Relaxed structures: MgAuGa

The amount of In in MgAuGa was varied, by putting it in place of one Au atom (next to 6 Ga and 3 Mg) in cells of 27 and 18 atoms. In each cell the atoms and the lattice relaxed.

MgAuGa (P-62m), relaxed in PBEsol (VASP):
{"group": "P-62m", "cell": {"a": 7.385, "c": 3.317}, "sites": [["Au", "1a", 0, 0, 0], ["Au", "2d", "1/3", "2/3", 0.5], ["Ga", "3g", 0, 0.2837, 0.5], ["Mg", "3f", 0, 0.6186, 0]]}

MgAuGa (P-62m), relaxed in r2SCAN (GPAW):
{"group": "P-62m", "cell": {"a": 7.376, "c": 3.394}, "sites": [["Au", "1a", 0, 0, 0], ["Au", "2d", "1/3", "2/3", 0.5], ["Ga", "3g", 0, 0.2824, 0.5], ["Mg", "3f", 0, 0.6178, 0]]}

In substituting for Au (next to 6 Ga and 3 Mg) in MgAuGa (P-62m), 11.1% In, relaxed in PBEsol (VASP):
{"group": "R3m", "cell": {"a": 12.891, "c": 9.977}, "sites": [["Au", "3a", 0, 0, 0.0017], ["Au", "3a", 0, 0, 0.3357], ["Au", "18c", 0.0015, 0.334, 0.8338], ["Ga", "9b", 0.1893, 0.0947, 0.17], ["Ga", "9b", 0.1933, 0.0967, 0.839], ["Ga", "9b", 0.1982, 0.0991, 0.4894], ["In", "3a", 0, 0, 0.6609], ["Mg", "9b", 0.0725, 0.5363, 0.3349], ["Mg", "9b", 0.0788, 0.5394, 0.001], ["Mg", "9b", 0.0833, 0.5416, 0.6655]]}

In substituting for Au (next to 6 Ga and 3 Mg) in MgAuGa (P-62m), 16.7% In, relaxed in PBEsol (VASP):
{"group": "P-62m", "cell": {"a": 7.336, "c": 7.023}, "sites": [["Au", "1a", 0, 0, 0], ["Au", "4h", "1/3", "2/3", 0.2412], ["Ga", "6i", 0, 0.2858, 0.2346], ["In", "1b", 0, 0, 0.5], ["Mg", "3f", 0, 0.6198, 0], ["Mg", "3g", 0, 0.5958, 0.5]]}

In substituting for Au (next to 6 Ga and 3 Mg) in MgAuGa (P-62m), 16.7% In, relaxed in r2SCAN (GPAW):
{"group": "P-62m", "cell": {"a": 7.36, "c": 7.084}, "sites": [["Au", "1a", 0, 0, 0], ["Au", "4h", "1/3", "2/3", 0.2422], ["Ga", "6i", 0, 0.7144, 0.2351], ["In", "1b", 0, 0, 0.5], ["Mg", "3f", 0, 0.3803, 0], ["Mg", "3g", 0, 0.4037, 0.5]]}
